Crystal record: Mn6TeSe5 (R32)

Mn6TeSe5 was modelled from MnTe (P63/mmc) by replacing 83.3% of the Te by Se in an ordered pattern.

Method
The geometry is from PBE (VASP, 500 eV cutoff) under symmetry constraints. Single-point runs followed with r2SCAN (VASP). Values from the machine-learned potential MACE-MPA-0 follow a separate relaxation.

Computing times, on virtual CPUs of a shared server
Method | k-points | One run
PBE (VASP) | 6×6×6 | 2.8 min on 6 CPUs
r2SCAN (VASP) | 6×6×6 | 8.2 min on 4 CPUs
MACE-MPA-0 | n/a | under 1 s on 1 CPU
One run is the wall time to compute the 12-atom cell from scratch, at fixed geometry with those k-points, plus any analysis of its bands, orbitals and charges, which differs between methods.

Spin-orbit coupling is left out of the properties listed below, though the crystal holds Te. The formation energy's elemental references include antiferromagnetic fcc Mn. Bulk Mn6TeSe5 was computed with one antiparallel order, which can lower its symmetry. At its relaxed geometry under PBE, the parallel order ends about 230 meV per magnetic atom higher, and no other order was tried.

Structure
The crystal is trigonal (R32). Its primitive cell in extended XYZ format, in Å:
12
Lattice="3.8446 0 6.2192 -1.9223 3.3295 6.2192 -1.9223 -3.3295 6.2192" pbc="T T T"
Mn 3.743 -0.027 6.25
Mn 0.028 0.101 6.25
Mn 0.074 -0.075 12.469
Mn -0.028 0.101 3.079
Mn 0.102 -0.027 9.298
Mn -0.074 -0.075 15.518
Se -1.919 -1.108 7.774
Se -0.003 2.222 7.774
Se 1.922 -1.114 7.774
Se 0 -2.22 10.859
Se 1.922 1.11 10.909
Te -1.922 1.11 10.884

Properties
Property | Method and value
Band gap (eV) | PBE gives 0.05, r2SCAN gives 0.96
Formation energy (eV/atom) | PBE gives −0.407, MACE-MPA-0 gives −0.351
Volume per atom (Å³) | PBE gives 19.90, MACE-MPA-0 gives 20.69
Bulk modulus (GPa) | MACE-MPA-0 gives 52

Stability
At 0 K, MACE-MPA-0 finds no imaginary vibration at the zone centre.